Relaxed structures: BTaO4

In BTaO4, every Ta atom was replaced by V or Nb. Each began in the structure of BTaO4, and the atoms and the lattice relaxed within its symmetry.

BTaO4 (I41/amd), relaxed in LDA (Quantum ESPRESSO):
{"group": "I4_1/amd", "origin": 2, "cell": {"a": 6.174, "c": 5.453}, "sites": [["B", "4a", 0, 0.25, 0.875], ["O", "16h", 0, 0.071, 0.6998], ["Ta", "4b", 0, 0.25, 0.375]]}

BVO4 (I41/amd), relaxed in LDA (Quantum ESPRESSO):
{"group": "I4_1/amd", "origin": 2, "cell": {"a": 5.907, "c": 5.302}, "sites": [["B", "4a", 0, 0.25, 0.875], ["O", "16h", 0, 0.0685, 0.6918], ["V", "4b", 0, 0.25, 0.375]]}

BVO4 (I41/amd), held on the lattice of BTaO4, relaxed in LDA (Quantum ESPRESSO):
{"group": "I4_1/amd", "origin": 2, "cell": {"a": 6.175, "c": 5.453}, "sites": [["B", "4a", 0, 0.25, 0.875], ["O", "16h", 0, 0.0738, 0.6885], ["V", "4b", 0, 0.25, 0.375]]}
